Relaxed structures: Ga2S3

In Ga2S3, one Ga atom in 12 (site 1 of 2) was replaced by Li, As or Te. All runs used one cell of 30 atoms, in which the atoms and the lattice relaxed.

Li substituting for Ga (site 1 of 2) in Ga2S3 (P61), 1 in 12, relaxed in r2SCAN:
30
Lattice="6.5388 -0.0005 0.083 -3.2697 5.6099 -0.1201 0.2331 -0.2542 18.0046" pbc="T T T"
Li -0.916 1.586 0.233
S -2.097 3.696 0.575
S 1.013 5.168 0.643
Ga 4.434 3.452 2.89
Ga 1.225 5.429 2.872
S -0.934 1.672 3.47
S -0.999 5.382 3.604
S 2.26 3.504 3.691
Ga -0.845 5.375 5.881
Ga 2.25 3.656 5.986
S 1.231 1.67 6.685
S 4.461 3.541 6.706
S 1.175 5.417 6.77
Ga 1.313 1.856 8.976
Ga 4.373 3.633 9.009
S 2.307 -0.11 9.734
S -0.932 1.793 9.671
S 2.34 3.597 9.867
Ga 2.193 -0.103 12.026
Ga -1.059 1.981 11.971
S 1.152 1.858 12.666
S 4.373 0.071 12.829
S -2.005 3.768 12.872
Ga 0.986 1.924 14.939
Ga 4.405 0.117 15.174
S 2.235 3.757 15.541
S 5.479 1.91 15.897
S 2.145 0.233 16.048
S 1.889 1.113 17.927
Ga 2.587 3.332 17.863

Li substituting for Ga (site 1 of 2) in Ga2S3 (P61), 1 in 12, relaxed in PBEsol:
30
Lattice="6.4737 -0.0016 0.083 -3.2381 5.5536 -0.1191 0.2327 -0.2505 17.8537" pbc="T T T"
Li -0.901 1.566 0.259
S -2.053 3.692 0.547
S 0.955 5.118 0.609
Ga 1.205 5.379 2.837
Ga 4.391 3.431 2.861
S -0.876 1.662 3.416
S 2.209 3.434 3.638
S -1.016 5.378 3.563
Ga -0.844 5.33 5.839
Ga 2.226 3.62 5.934
S 1.165 1.656 6.623
S 4.438 3.458 6.63
S 1.182 5.403 6.721
Ga 1.295 1.838 8.912
Ga 4.335 3.595 8.934
S 2.344 -0.113 9.632
S -0.946 1.731 9.59
S 2.303 3.594 9.803
Ga 2.179 -0.094 11.924
Ga -1.046 1.961 11.889
S 1.177 1.891 12.542
S 4.36 0.029 12.726
S -2.011 3.742 12.794
Ga 0.977 1.896 14.817
Ga 4.354 0.104 15.072
S 2.268 3.706 15.4
S 5.406 1.921 15.786
S 2.099 0.181 15.928
Ga 2.558 3.289 17.711
S 1.863 1.073 17.802

As substituting for Ga (site 1 of 2) in Ga2S3 (P61), 1 in 12, relaxed in r2SCAN:
30
Lattice="6.4258 -0.0187 -0.0979 -3.23 5.6103 -0.0446 -0.2735 -0.3053 18.5476" pbc="T T T"
S 0.627 1.78 0.579
S 3.926 3.608 0.712
S 0.676 5.386 0.883
Ga 4.104 3.319 3.035
Ga 0.94 5.378 3.148
S 1.933 3.406 3.826
S -1.293 5.312 3.827
S 5.204 1.605 3.861
Ga -1.082 5.293 6.131
Ga 1.994 3.54 6.156
S 4.201 3.434 6.835
S 0.978 1.575 6.874
S 0.978 5.347 6.907
Ga 1.121 1.77 9.18
Ga -2.277 3.589 9.259
S 2.162 -0.152 9.935
S -1.076 1.719 9.954
S 2.099 3.578 9.964
Ga 2.08 -0.145 12.257
Ga -1.091 1.929 12.275
S 4.31 -0.071 12.912
S 1.128 1.848 12.946
S -2.168 3.7 13.044
Ga 4.136 0.068 15.222
Ga 1.049 1.791 15.274
S -1.137 2.001 15.821
S 2.138 0.095 16.185
S 1.946 3.767 16.165
As 4.728 1.422 18.183
Ga 1.444 3.34 18.422

As substituting for Ga (site 1 of 2) in Ga2S3 (P61), 1 in 12, relaxed in PBEsol:
30
Lattice="6.3586 -0.0192 -0.0966 -3.1971 5.5429 -0.06 -0.2695 -0.3531 18.3933" pbc="T T T"
S 0.628 1.698 0.558
S 3.904 3.563 0.671
S 0.614 5.312 0.858
Ga 4.071 3.247 2.988
Ga 0.933 5.283 3.117
S 5.201 1.561 3.838
S 1.89 3.285 3.761
S -1.304 5.26 3.773
Ga 1.975 3.458 6.088
Ga -1.075 5.197 6.071
S 0.912 1.522 6.809
S 4.182 3.304 6.754
S 0.992 5.289 6.835
Ga 1.105 1.726 9.107
Ga -2.251 3.52 9.172
S 2.2 -0.177 9.834
S -1.088 1.628 9.87
S 2.06 3.551 9.888
Ga 2.063 -0.159 12.154
Ga -1.078 1.883 12.183
S 4.296 -0.135 12.803
S 1.15 1.856 12.824
S -2.181 3.644 12.948
Ga 4.095 0.054 15.101
Ga 1.033 1.767 15.148
S -1.154 2.023 15.681
S 1.974 3.719 16.028
S 2.11 0.076 16.099
As 4.653 1.31 17.997
Ga 1.417 3.225 18.261

Te substituting for Ga (site 1 of 2) in Ga2S3 (P61), 1 in 12, relaxed in r2SCAN:
30
Lattice="6.6654 0.0589 -0.07 -3.281 5.6221 0.0193 -0.197 -0.0501 18.1394" pbc="T T T"
Te -0.718 1.674 0.435
S 4.125 4.264 0.643
S 1.598 1.781 0.651
S 0.467 5.238 0.697
Ga 4.192 3.724 2.824
Ga 0.882 5.481 2.883
S 5.373 1.791 3.183
S 2.089 3.68 3.762
S -1.255 5.478 3.787
Ga 2.131 3.853 6.073
Ga -1.045 5.522 6.071
S 1.11 1.846 6.722
S 4.365 3.765 6.721
S 1.037 5.63 6.804
Ga 1.208 1.967 9.039
Ga 4.329 3.785 9.055
S -1.033 1.891 9.728
S -1.13 5.598 9.781
S 2.277 3.712 9.873
Ga -1.142 2.022 12.046
Ga -1.144 5.6 12.121
S 4.401 0.155 12.682
S 1.06 1.92 12.76
S -2.128 3.789 12.92
Ga 4.277 0.164 15.008
Ga 1.067 1.837 15.088
S 2.211 0.083 15.786
S 2.059 3.841 15.751
S -1.099 1.862 15.884
Ga 1.842 3.796 18.068

Te substituting for Ga (site 1 of 2) in Ga2S3 (P61), 1 in 12, relaxed in PBEsol:
30
Lattice="6.5993 0.0726 -0.0642 -3.2362 5.5453 0.0221 -0.1812 -0.0325 17.991" pbc="T T T"
Te -0.715 1.641 0.473
S 4.144 4.246 0.621
S 1.624 1.756 0.684
S 0.463 5.225 0.65
Ga 4.162 3.699 2.804
Ga 0.878 5.411 2.853
S 5.365 1.773 3.163
S 2.052 3.589 3.716
S -1.259 5.458 3.745
Ga 2.129 3.826 6.027
Ga -1.023 5.471 6.03
S 4.303 0.088 6.715
S 1.058 1.847 6.665
S 4.361 3.694 6.658
Ga 1.2 1.956 8.98
Ga 4.3 3.755 8.995
S -1.037 1.82 9.647
S -1.045 5.526 9.691
S 2.24 3.726 9.804
Ga -1.128 1.991 11.962
Ga -1.112 5.537 12.036
S 4.389 0.119 12.584
S 1.082 1.953 12.651
S -2.145 3.746 12.828
Ga 4.247 0.178 14.907
Ga 1.056 1.82 14.982
S 2.114 3.796 15.615
S 2.174 0.041 15.673
S -1.106 1.889 15.767
Ga 1.865 3.774 17.92
